Relaxed structures: MgCd6S3Te4

One point defect at a time was put into MgCd6S3Te4: Te-on-S antisite (site 1 of 3); Cd vacancy (site 3 of 6); Te vacancy (site 3 of 4). The perfect cell has 42 atoms. Its lattice was held, and the atoms relaxed.

MgCd6S3Te4 (R3m), relaxed in r2SCAN:
{"group": "R3m", "cell": {"a": 4.418, "c": 75.963}, "sites": [["Cd", "3a", 0, 0, 0.1432], ["Cd", "3a", 0, 0, 0.2877], ["Cd", "3a", 0, 0, 0.434], ["Cd", "3a", 0, 0, 0.7153], ["Cd", "3a", 0, 0, 0.8521], ["Cd", "3a", 0, 0, 0.9969], ["Mg", "3a", 0, 0, 0.5703], ["S", "3a", 0, 0, 0.1096], ["S", "3a", 0, 0, 0.8187], ["S", "3a", 0, 0, 0.9635], ["Te", "3a", 0, 0, 0.2504], ["Te", "3a", 0, 0, 0.3966], ["Te", "3a", 0, 0, 0.5335], ["Te", "3a", 0, 0, 0.6783]]}

MgCd6S3Te4 (R3m), relaxed in PBEsol:
{"group": "R3m", "cell": {"a": 4.374, "c": 75.387}, "sites": [["Cd", "3a", 0, 0, 0.003], ["Cd", "3a", 0, 0, 0.1482], ["Cd", "3a", 0, 0, 0.2847], ["Cd", "3a", 0, 0, 0.5661], ["Cd", "3a", 0, 0, 0.712], ["Cd", "3a", 0, 0, 0.857], ["Mg", "3a", 0, 0, 0.4298], ["S", "3a", 0, 0, 0.0364], ["S", "3a", 0, 0, 0.1815], ["S", "3a", 0, 0, 0.8905], ["Te", "3a", 0, 0, 0.3216], ["Te", "3a", 0, 0, 0.4667], ["Te", "3a", 0, 0, 0.6033], ["Te", "3a", 0, 0, 0.7492]]}

A neutral Te-on-S antisite (site 1 of 3) in MgCd6S3Te4 (R3m), 42-atom cell, relaxed in r2SCAN:
42
Lattice="-6.6266 -3.8259 0 0 -7.6517 0 2.2089 1.2753 25.321" pbc="T T T"
Cd -2.209 -3.826 0.033
Te -4.466 -10.174 0.955
Te -2.209 -6.432 0.955
Te 0.049 -2.522 0.954
Cd -4.442 -10.188 3.759
Cd -2.208 -6.405 3.759
Cd 0.025 -2.536 3.757
Te -4.399 -5.09 4.855
Te -0.018 -5.09 4.855
Te -2.208 -1.296 4.855
Cd -4.417 -5.101 7.678
Cd -0.002 -5.1 7.678
Cd -2.209 -1.278 7.678
S -4.417 -7.653 8.333
S -0.001 -7.651 8.333
S -2.21 -3.827 8.341
Cd -4.415 -7.654 10.876
Cd -0.001 -7.649 10.876
Cd -2.212 -3.828 10.882
S -4.419 -10.202 11.529
S -2.209 -6.378 11.529
S 0 -2.55 11.513
Cd 0 -2.55 14.038
Cd -4.419 -10.202 14.06
Cd -2.209 -6.378 14.06
Te -4.424 -5.105 15.16
Te -0.001 -5.094 15.16
Te -2.203 -1.28 15.16
Mg -4.429 -5.107 17.937
Mg 0 -5.088 17.937
Mg -2.197 -1.282 17.937
Te -4.398 -7.663 18.941
Te 0 -7.629 18.941
Te -2.228 -3.837 18.942
Cd -4.258 -7.744 21.765
Cd 0 -7.467 21.765
Cd -2.368 -3.918 21.766
S -2.208 -6.376 22.552
S -4.417 -2.55 22.552
Te 0 -2.55 22.566
Cd -2.208 -6.376 25.094
Cd -4.417 -2.55 25.094

A neutral Te-on-S antisite (site 1 of 3) in MgCd6S3Te4 (R3m), 42-atom cell, relaxed in PBEsol:
42
Lattice="-6.5609 -3.7879 0 0 -7.5758 0 2.187 1.2626 25.1289" pbc="T T T"
Cd -2.187 -3.788 0.042
Te -4.422 -10.073 0.958
Te -2.187 -6.369 0.958
Te 0.049 -2.497 0.957
Cd -4.399 -10.085 3.73
Cd -2.186 -6.343 3.73
Cd 0.027 -2.51 3.729
Te -4.354 -5.039 4.818
Te -0.019 -5.038 4.818
Te -2.186 -1.285 4.818
Cd -4.374 -5.05 7.615
Cd -0.003 -5.049 7.615
Cd -2.187 -1.266 7.615
S -4.374 -7.577 8.259
S -0.001 -7.575 8.259
S -2.189 -3.789 8.268
Cd -4.372 -7.578 10.783
Cd -0.001 -7.573 10.783
Cd -2.191 -3.79 10.79
S -4.376 -10.101 11.429
S -2.188 -6.315 11.429
S 0 -2.525 11.41
Cd -4.376 -10.101 13.936
Cd -2.188 -6.315 13.936
Cd 0 -2.525 13.911
Te -4.381 -5.054 15.029
Te -0.001 -5.043 15.029
Te -2.181 -1.268 15.029
Mg -4.385 -5.057 17.794
Mg 0.001 -5.036 17.794
Mg -2.174 -1.269 17.794
Te -4.354 -7.587 18.826
Te 0.001 -7.553 18.826
Te -2.206 -3.799 18.826
Cd -4.216 -7.667 21.619
Cd 0 -7.393 21.619
Cd -2.344 -3.879 21.62
S -2.187 -6.313 22.396
S -4.374 -2.525 22.396
Te 0 -2.525 22.41
Cd -2.186 -6.313 24.911
Cd -4.374 -2.525 24.911

A neutral Cd vacancy (site 3 of 6) in MgCd6S3Te4 (R3m), 42-atom cell, spin-polarized, relaxed in r2SCAN:
41
Lattice="-6.6266 -3.8259 0 0 -7.6517 0 2.2089 1.2753 25.321" pbc="T T T"
Te -2.209 -6.374 0.884
Te -4.415 -2.552 0.884
Te -0.003 -2.552 0.879
Cd -2.209 -6.376 3.715
Cd -4.417 -2.551 3.715
Cd 0 -2.551 3.707
Te -4.42 -5.102 4.854
Te 0 -5.099 4.854
Te -2.207 -1.276 4.854
Cd -4.426 -5.106 7.766
Cd 0 -5.092 7.766
Cd -2.201 -1.28 7.766
S -4.409 -7.657 8.381
S 0 -7.642 8.381
S -2.218 -3.831 8.38
Cd -4.495 -7.607 10.993
Cd -2.132 -3.781 10.992
Cd 0 -0.089 10.993
S -2.209 -6.376 11.596
S -4.418 -2.551 11.596
S 0 -2.551 11.657
Cd -2.209 -6.376 14.143
Cd -4.417 -2.55 14.143
Te -4.679 -5.252 15.092
Te 0 -4.798 15.091
Te -1.946 -1.426 15.091
Mg -4.432 -5.109 17.88
Mg 0 -5.085 17.88
Mg -2.195 -1.283 17.88
Te -4.406 -7.658 18.951
Te 0 -7.638 18.951
Te -2.22 -3.833 18.951
Cd -4.413 -7.654 21.778
Cd 0 -7.647 21.778
Cd -2.214 -3.829 21.778
S -2.209 -6.377 22.517
S -4.418 -2.55 22.517
S 0 -2.551 22.504
Cd -4.418 -10.201 25.048
Cd -2.208 -6.377 25.048
Cd -0.002 -2.551 25.035

A neutral Cd vacancy (site 3 of 6) in MgCd6S3Te4 (R3m), 42-atom cell, spin-polarized, relaxed in PBEsol:
41
Lattice="-6.5609 -3.7879 0 0 -7.5758 0 2.187 1.2626 25.1289" pbc="T T T"
Te -2.187 -6.309 0.887
Te -4.371 -2.527 0.887
Te -0.003 -2.527 0.884
Cd -2.187 -6.312 3.687
Cd -4.373 -2.525 3.687
Cd 0 -2.526 3.683
Te -4.375 -5.051 4.827
Te 0.001 -5.049 4.827
Te -2.185 -1.262 4.827
Cd -4.38 -5.054 7.709
Cd 0 -5.044 7.71
Cd -2.181 -1.266 7.71
S -4.368 -7.579 8.328
S 0 -7.569 8.328
S -2.193 -3.791 8.328
Cd -4.453 -7.53 10.92
Cd -2.108 -3.743 10.92
Cd 0 -0.092 10.92
S -2.187 -6.314 11.515
S -4.374 -2.525 11.515
S 0 -2.525 11.628
Cd -4.375 -10.101 14.051
Cd -2.188 -6.314 14.051
Te -4.686 -5.231 14.93
Te -0.002 -4.69 14.93
Te -1.875 -1.445 14.93
Mg -4.388 -5.059 17.705
Mg 0 -5.034 17.704
Mg -2.172 -1.271 17.704
Te -4.362 -7.583 18.812
Te 0 -7.562 18.812
Te -2.198 -3.794 18.813
Cd -4.368 -7.579 21.612
Cd 0 -7.569 21.612
Cd -2.192 -3.791 21.613
S 0 -2.525 22.335
S -2.186 -6.313 22.351
S -4.374 -2.525 22.351
Cd -0.001 -2.526 24.842
Cd -4.374 -10.1 24.857
Cd -2.186 -6.314 24.857

A neutral Te vacancy (site 3 of 4) in MgCd6S3Te4 (R3m), 42-atom cell, relaxed in r2SCAN:
41
Lattice="-6.6266 -3.8259 0 0 -7.6517 0 2.2089 1.2753 25.321" pbc="T T T"
Te -4.42 -10.202 1.01
Te -2.208 -6.376 1.009
Te -0.001 -2.553 1.01
Cd -5.018 -9.857 3.848
Cd -1.62 -6.036 3.848
Cd -0.001 -3.243 3.848
Te -4.421 -5.101 4.586
Te -2.211 -1.278 4.586
Cd -4.417 -5.101 7.369
Cd -2.209 -1.275 7.369
Cd 0 -5.101 7.937
S -4.428 -7.658 8.216
S 0 -7.639 8.216
S -2.198 -3.832 8.216
Cd -4.39 -7.636 10.795
Cd -2.235 -3.81 10.795
Cd 0.001 -0.031 10.795
S -4.427 -10.196 11.48
S -2.198 -6.37 11.48
S 0.001 -2.562 11.48
Cd -4.419 -10.201 14.045
Cd -2.206 -6.375 14.045
Cd 0.001 -2.552 14.045
Te -4.417 -5.101 15.18
Te 0.001 -5.1 15.186
Te -2.208 -1.274 15.18
Mg -2.209 -8.926 18.012
Mg -4.417 -5.102 18.012
Mg 0.003 -5.1 18.016
Te -2.209 -3.825 19.046
Te 0.001 0 19.046
Te -4.416 -7.651 19.054
Cd -4.417 -7.651 21.928
Cd -2.209 -3.826 21.918
Cd 0 0 21.918
S -2.203 -6.373 22.617
S -4.418 -2.557 22.617
S -0.006 -2.547 22.617
Cd -4.418 -10.172 25.182
Cd -2.236 -6.392 25.182
Cd 0.026 -2.565 25.182

A neutral Te vacancy (site 3 of 4) in MgCd6S3Te4 (R3m), 42-atom cell, relaxed in PBEsol:
41
Lattice="-6.5609 -3.7879 0 0 -7.5758 0 2.187 1.2626 25.1289" pbc="T T T"
Te -2.19 -6.315 1.028
Te -4.372 -2.527 1.034
Te -0.001 -2.523 1.034
Cd -4.98 -9.755 3.839
Cd -1.6 -5.974 3.834
Cd -0.004 -3.224 3.839
Te -4.38 -5.052 4.532
Te -2.191 -1.267 4.532
Cd -4.374 -5.051 7.299
Cd -2.187 -1.262 7.299
Cd 0 -5.05 7.842
S -4.38 -7.579 8.132
S 0 -7.568 8.131
S -2.18 -3.792 8.131
Cd -4.351 -7.563 10.691
Cd -2.207 -3.775 10.691
Cd 0.001 -0.024 10.691
S -4.38 -10.096 11.374
S -2.178 -6.308 11.374
S 0.001 -2.533 11.374
Cd -4.374 -10.1 13.913
Cd -2.184 -6.312 13.912
Cd 0.001 -2.526 13.913
Te -4.373 -5.05 15.047
Te 0.002 -5.05 15.05
Te -2.186 -1.262 15.047
Mg -2.186 -8.836 17.868
Mg -4.372 -5.051 17.868
Mg 0.004 -5.048 17.87
Te -4.371 -7.574 18.944
Te -2.185 -3.786 18.935
Te 0.002 0.001 18.935
Cd -4.373 -7.575 21.787
Cd -2.186 -3.787 21.776
Cd 0.001 0.001 21.776
S -2.18 -6.309 22.472
S -4.373 -2.532 22.472
S -0.005 -2.521 22.472
Cd -4.373 -10.066 25.01
Cd -2.221 -6.333 25.011
Cd 0.031 -2.542 25.01
